Relaxed structures: Cu7Al2Ga2

A uniaxial stress strained Cu7Al2Ga2 along [1-100]. Positive strain is tensile. Indices refer to the conventional cell of the ordered crystal (P-6m2). The atoms and the rest of the lattice relaxed, so that the only stress is the imposed one.

Cu7Al2Ga2 (P-6m2), +1% uniaxial strain along [1-100], relaxed in PBE (GPAW):
{"group": "Amm2", "cell": {"a": 10.079, "b": 4.137, "c": 7.271}, "sites": [["Al", "2a", 0, 0, 0.3353], ["Al", "2b", 0.5, 0, 0.3312], ["Cu", "2a", 0, 0, 0.6672], ["Cu", "4c", 0.1248, 0, 0.0011], ["Cu", "4c", 0.2516, 0, 0.3339], ["Cu", "4c", 0.3783, 0, 0.9991], ["Ga", "4c", 0.2754, 0, 0.6657]]}

Cu7Al2Ga2 (P-6m2), +2% uniaxial strain along [1-100], relaxed in PBE (GPAW):
{"group": "Amm2", "cell": {"a": 10.075, "b": 4.115, "c": 7.343}, "sites": [["Al", "2a", 0, 0, 0.3377], ["Al", "2b", 0.5, 0, 0.3286], ["Cu", "2a", 0, 0, 0.668], ["Cu", "4c", 0.1248, 0, 0.0025], ["Cu", "4c", 0.2516, 0, 0.3344], ["Cu", "4c", 0.3783, 0, 0.998], ["Ga", "4c", 0.2752, 0, 0.6646]]}

Cu7Al2Ga2 (P-6m2), +3% uniaxial strain along [1-100], relaxed in PBE (GPAW):
{"group": "Amm2", "cell": {"a": 10.069, "b": 4.093, "c": 7.415}, "sites": [["Al", "2a", 0, 0, 0.3405], ["Al", "2b", 0.5, 0, 0.326], ["Cu", "2a", 0, 0, 0.6691], ["Cu", "4c", 0.1249, 0, 0.004], ["Cu", "4c", 0.2515, 0, 0.3349], ["Cu", "4c", 0.3783, 0, 0.9967], ["Ga", "4c", 0.2751, 0, 0.6633]]}

Cu7Al2Ga2 (P-6m2), +3% uniaxial strain along [1-100], other dimensions held, relaxed in PBE (GPAW):
{"group": "Amm2", "cell": {"a": 10.087, "b": 4.156, "c": 7.415}, "sites": [["Al", "2a", 0, 0, 0.3373], ["Al", "2b", 0.5, 0, 0.3292], ["Cu", "2a", 0, 0, 0.6676], ["Cu", "4c", 0.1245, 0, 0.0022], ["Cu", "4c", 0.2521, 0, 0.3345], ["Cu", "4c", 0.378, 0, 0.9983], ["Ga", "4c", 0.2741, 0, 0.6647]]}
